MnSiCO (Cm)

The starting structure is that of GaN (P6_3mc), with Ga replaced by equal parts of Mn and Si and N replaced by equal parts of C and O in one ordered arrangement.

We optimised the atoms and lattice with plane-wave PBE in VASP, keeping the symmetry. We then ran revTPSS (VASP) on the result. For comparison we relaxed it with the machine-learned potential MACE-MPA-0.

Computing times, on virtual CPUs of a shared server
Method | k-points | Work | Runs | Total CPU time
PBE (VASP) | 9×6×9 | 6 cells of 8 atoms, relaxed | 70 | 5.7 h
revTPSS (VASP) | 9×6×9 | 6 cells of 8 atoms, fixed geometry | 23 | 4.4 h
MACE-MPA-0 | n/a | 6 cells of 8 atoms, relaxed, some with phonons and elastic constants | 147 | 1.4 min
This crystal was computed as one of a series. A total includes any relaxation, mostly from another method's geometry, and further runs for band edges, spin states, other properties or references, whose cells and meshes can differ.

The formation energy's elemental references include diamond-cubic C and antiferromagnetic fcc Mn. Bulk MnSiCO was computed with one antiparallel order, which can lower its symmetry. At its relaxed geometry under PBE, the parallel order ends about 430 meV per magnetic atom higher, and no other order was tried.

The crystal is monoclinic (Cm). Its 8-atom cell in extended XYZ format, in Å:
8
Lattice="0 -3.1446 0 -5.346 0 -0.0002 -2.6925 1.5723 -5.3821" pbc="T T T"
C -5.391 0 -4.881
C -2.718 -1.572 -4.881
O -0.889 -1.572 -1.756
O -3.562 0 -1.756
Si -6.272 -1.572 -5.372
Si -3.599 0 -5.372
Mn -5.321 0 -2.792
Mn -2.648 -1.572 -2.792

Mn has 1 C at 2.09 and 3 O at 2.04 to 2.09 Å; Si has 3 C at 1.86 to 1.87 and 1 O at 1.77 Å.

Band gap (eV): PBE gives 1.16, revTPSS gives 1.34
Formation energy (eV/atom): PBE gives −0.852
Volume per atom (Å³): PBE gives 11.31, MACE-MPA-0 gives 11.90
Bulk modulus (GPa): MACE-MPA-0 gives 167
Harmonic-mean electron mass (m_e): PBE gives 1.667, revTPSS gives 1.251
Harmonic-mean hole mass (m_e): PBE gives 1.20, revTPSS gives 1.14

In PBE the gap is indirect; the conduction edge is mainly Mn d.

At 0 K, MACE-MPA-0 finds no imaginary vibration in a supercell of 32 atoms.